Relaxed structures: NiAl

Hydrostatic pressure was applied to NiAl. The atoms and the lattice relaxed at each pressure.

NiAl (Pm-3m), at 2.5 GPa, relaxed in PBEsol (Quantum ESPRESSO):
{"group": "Pm-3m", "cell": {"a": 2.849}, "sites": [["Al", "1b", 0.5, 0.5, 0.5], ["Ni", "1a", 0, 0, 0]]}

NiAl (Pm-3m), at 2.5 GPa, relaxed in PBE (SIESTA):
{"group": "Pm-3m", "cell": {"a": 2.881}, "sites": [["Al", "1b", 0.5, 0.5, 0.5], ["Ni", "1a", 0, 0, 0]]}

NiAl (Pm-3m), at 5 GPa, relaxed in PBEsol (Quantum ESPRESSO):
{"group": "Pm-3m", "cell": {"a": 2.836}, "sites": [["Al", "1b", 0.5, 0.5, 0.5], ["Ni", "1a", 0, 0, 0]]}

NiAl (Pm-3m), at 5 GPa, relaxed in PBE (SIESTA):
{"group": "Pm-3m", "cell": {"a": 2.869}, "sites": [["Al", "1b", 0.5, 0.5, 0.5], ["Ni", "1a", 0, 0, 0]]}

NiAl (Pm-3m), at 7.5 GPa, relaxed in PBEsol (Quantum ESPRESSO):
{"group": "Pm-3m", "cell": {"a": 2.824}, "sites": [["Al", "1b", 0.5, 0.5, 0.5], ["Ni", "1a", 0, 0, 0]]}

NiAl (Pm-3m), at 7.5 GPa, relaxed in PBE (VASP):
{"group": "Pm-3m", "cell": {"a": 2.852}, "sites": [["Al", "1b", 0.5, 0.5, 0.5], ["Ni", "1a", 0, 0, 0]]}

NiAl (Pm-3m), at 7.5 GPa, relaxed in r2SCAN (VASP):
{"group": "Pm-3m", "cell": {"a": 2.825}, "sites": [["Al", "1b", 0.5, 0.5, 0.5], ["Ni", "1a", 0, 0, 0]]}
